Tetragonal MgZnBe2Se4 from first principles

This crystal was built from MgBeSe2 (I-42d) by replacing 50% of the Mg by Zn in an ordered pattern.

Method
Our DFT code relaxed the cell in r2SCAN, with our DFT code's soft PAW datasets, plane waves to 500 eV, Gaussian smearing of 0.02 eV. That geometry also served for the hybrid HSE06 (our DFT code). A copy was also relaxed with PBEsol (VASP).

Computing times, on virtual CPUs of a shared AMD EPYC server
Method | k-points | One run
r2SCAN (our DFT code) | 7×7×7 | 83 s on 1 CPU
PBEsol (VASP) | 7×7×7 | not given
r2SCAN+D3(BJ)-ATM (our DFT code) | 7×7×7 | 44 s on 1 CPU
HSE06 (our DFT code) | 4×4×4 | 57 s on 2 CPUs
DD-RSH-CAM (our DFT code) | 4×4×4 | 62 s on 2 CPUs
One run is the wall time to compute the 8-atom cell from scratch, at fixed geometry with those k-points, plus any analysis of its bands, orbitals and charges, which differs between methods. One run of DD-RSH-CAM (our DFT code) leaves out the run for its permittivity.

A review of the runs doubts the band gap from PBEsol (GPAW), as the result may owe much to the strain of another method's geometry.

Properties
Band gap (eV): r2SCAN gives 3.21, HSE06 gives 3.63, PBEsol gives 2.59
Formation energy (eV/atom): r2SCAN gives −1.016, PBEsol gives −0.842
Volume per atom (Å³): r2SCAN gives 20.55, PBEsol gives 20.26
Mean static permittivity: r2SCAN gives 8.2, PBEsol gives 8.6
Harmonic-mean electron mass (m_e): r2SCAN gives 0.399

In r2SCAN the gap is direct; the valence edge is mainly Se p; the conduction edge is mainly Be p, Zn p and Mg p. Local-orbital PBEsol in the program GPAW disagrees on the harmonic-mean electron mass, giving 0.180 m_e.

Stability
At 0 K, r2SCAN finds no imaginary vibration at the zone centre. Its r2SCAN energy of mixing from MgBeSe2 and ZnBeSe2 in the I-42d structure is +6 meV/atom.

Structure
The crystal is tetragonal (I-4). Its primitive cell in extended XYZ format, in Å:
8
Lattice="-2.7669 2.7669 5.3686 2.7669 -2.7669 5.3686 2.7669 2.7669 -5.3686" pbc="T T T"
Be 2.767 0 2.684
Be 0 0 5.369
Zn 0 2.767 2.684
Mg 0 0 0
Se 1.346 1.169 3.997
Se 3.936 1.421 1.372
Se 1.421 1.598 -1.372
Se -1.169 1.346 6.741

Mg has 4 Se at 2.54 Å; Be has 4 Se at 2.25 to 2.26 Å; Zn has 4 Se at 2.47 Å.